Crystal record: Ba2InBi (Amm2)

The starting structure is that of CaSn (Cmcm), with Sn replaced by equal parts of In and Bi and Ca replaced by Ba in one ordered arrangement.

Quantum ESPRESSO relaxed the cell in PBE, with PseudoDojo 0.4.1 norm-conserving PBE pseudopotentials, cutoffs of 70 Ry for the orbitals and 280 Ry for the density, and Gaussian smearing of 0.1 eV. A copy was also relaxed with the machine-learned potential PET-OMAD-S.

Computing times, on virtual CPUs of a shared server
Method | k-points | One run
PBE (Quantum ESPRESSO) | 7×7×7 | 2.2 min on 8 CPUs
PET-OMAD-S | n/a | under 1 s on 1 CPU
One run is the wall time to compute the 4-atom cell from scratch, at fixed geometry with those k-points, plus any analysis of its bands, orbitals and charges, which differs between methods.

The density of states is a broadened average over interpolated bands, and can be 20% or more from the value at the Fermi level itself. The Fermi velocity is from interpolated bands, which at times puts it 10 to 20% too low.

Property | PBE | PET-OMAD-S
Formation energy (eV/atom) | −0.679 | −0.686
Volume per atom (Å³) | 42.12 | 39.64
Bulk modulus (GPa) | n/a | 25
Density of states at E_F (states/eV per atom) | 0.64 | n/a
Shear modulus (GPa) | n/a | 12
Debye temperature from elasticity (K) | n/a | 137
Highest phonon at Γ (cm⁻¹) | n/a | 109
Mean Fermi velocity (10⁵ m/s) | 3.1 | n/a

It has no band gap in PBE, and the states at the Fermi level are mainly Ba d and In p.

At 0 K, PBE in the program VASP finds no imaginary vibration at the zone centre.

The crystal is orthorhombic (Amm2). Its primitive cell in POSCAR format:
Ba2InBi
1.0
4.8904 0 0
0 2.6569 6.483
0 -2.6569 6.483
In Ba Bi
1 2 1
Direct
0 0.5791 0.5791
0 0.8634 0.8634
0.5 0.1345 0.1345
0.5 0.423 0.423